Crystal record: AuBiW2O8 (P-1)

This crystal was derived from CuBiW2O8 (P1) by replacing Cu by Au.

Method
Our DFT code relaxed the cell in PBEsol, with our DFT code's soft PAW datasets, plane waves to 420 eV, Gaussian smearing of 0.02 eV. A copy was also relaxed with the hybrid HSE06 (our DFT code) and the machine-learned potential PET-MAD-S 1.6+D3(BJ).

Computing times, on virtual CPUs of a shared AMD EPYC server
Method | k-points | One run
PBEsol (our DFT code) | 5×4×5 | 96 s on 1 CPU
r2SCAN (our DFT code) | 5×4×5 | 40 s on 1 CPU
MGGAC (VASP) | 5×4×5 | not given
HSEsol (our DFT code) | 3×3×3 | 61 s on 1 CPU
HSE06 (our DFT code) | 3×3×3 | 59 s on 1 CPU
PET-MAD-S 1.6+D3(BJ) | n/a | under 1 s on 1 CPU
One run is the wall time to compute the 12-atom cell from scratch, at fixed geometry with those k-points, plus any analysis of its bands, orbitals and charges, which differs between methods. Semilocal runs correct the energies, forces and stresses of HSEsol (our DFT code) and HSE06 (our DFT code) for a coarse k-mesh, and a single run's time leaves them out.

Spin-orbit coupling is left out of the properties listed below, though the crystal holds Bi and W. The HSE06 k-mesh is coarse, which can put its gap about 0.05 eV off.

Structure
The crystal is triclinic (P-1). Its primitive cell in extended XYZ format, in Å:
12
Lattice="5.0839 0.0623 -0.0183 -0.2344 -2.3079 -5.5738 -2.2887 5.8016 -0.0951" pbc="T T T"
O -1.692 2.4 -3.758
O 0.573 2.236 -5.23
O 1.529 0.648 -3.019
O 1.885 1.312 -0.45
O 0.929 2.9 -2.662
O 4.151 1.148 -1.922
O 3.054 3.74 -1.178
O -0.595 -0.192 -4.502
Au 0.085 4.675 -2.888
W -0.058 1.348 -3.817
W 2.517 2.2 -1.863
Bi 2.51 3.552 -5.684

Bi has 6 O at 2.37 to 2.39 Å; W has 6 O at 1.77 to 2.17 Å.

Properties
Property | PBEsol | HSE06 | PET-MAD-S 1.6+D3(BJ)
Band gap (eV) | 1.89 | 3.00 | n/a
Formation energy (eV/atom) | −1.680 | −1.597 | n/a
Volume per atom (Å³) | 13.87 | 14.04 | 13.70
Bulk modulus (GPa) | 94 | 99 | 93
Harmonic-mean electron mass (m_e) | 1.128 | 1.120 | n/a
Harmonic-mean hole mass (m_e) | n/a | 2.63 | n/a

In PBEsol the gap is indirect; the valence edge is mainly O p, Au d and Au s.

Stability
At 0 K, PBEsol finds no imaginary vibration at the zone centre, though r2SCAN in our DFT code finds it unstable, with imaginary vibration at the zone centre (down to 34i cm⁻¹).